Monoclinic Al2SnWO8 from first principles

The starting structure is that of AlTaO4 (C2/m), with Ta replaced by equal parts of Sn and W in one ordered arrangement.

VASP relaxed the cell in PBE, with PBE PAW potentials (O, Al, Sn_d, W_sv), a 520 eV cutoff, Gaussian smearing of 0.02 eV. That geometry also served for the hybrid HSE06@PBE (GPAW). A copy was also relaxed with the machine-learned potential PET-MAD-S 1.6.

Computing times, on virtual CPUs of a shared server
Method | k-points | One run
PBE (VASP) | 8×8×5 | not given
HSE06@PBE (GPAW) | 4×4×3 | 13 min on 4 CPUs
PET-MAD-S 1.6 | n/a | under 1 s on 1 CPU
One run is the wall time to compute the 12-atom cell from scratch, at fixed geometry with those k-points, plus any analysis of its bands, orbitals and charges, which differs between methods.

Spin-orbit coupling is left out of the properties listed below, though the crystal holds W.

Monoclinic, Cm (No. 8), with a = 12.344 Å, b = 3.817 Å, c = 6.531 Å, β = 107.7°
O 2a (0.6464, 0, 0.192), 2a (0.3673, 0, 0.791), 2a (0.0495, 0, 0.858), 2a (0.9347, 0, 0.118), 2a (0.8594, 0, 0.489), 2a (0.1365, 0, 0.547), 2a (0.7431, 0, 0.851), 2a (0.2650, 0, 0.132)
Al 2a (0.1987, 0, 0.821), 2a (0.7983, 0, 0.180)
Sn 2a (0.1068, 0, 0.243)
W 2a (0.8943, 0, 0.778)

Al has 6 O at 1.72 to 2.15 Å; Sn has 6 O at 1.90 to 2.40 Å; W has 6 O at 1.80 to 2.12 Å.

Property | Method and value
Band gap (eV) | PBE gives 2.00, HSE06@PBE gives 3.82
Formation energy (eV/atom) | PBE gives −2.290
Volume per atom (Å³) | PBE gives 12.22, PET-MAD-S 1.6 gives 11.82
Bulk modulus (GPa) | PET-MAD-S 1.6 gives 173

In PBE the gap is indirect; the valence edge is mainly O p; the conduction edge is mainly W d and O p.

At 0 K, PET-MAD-S 1.6 finds no imaginary vibration at the zone centre.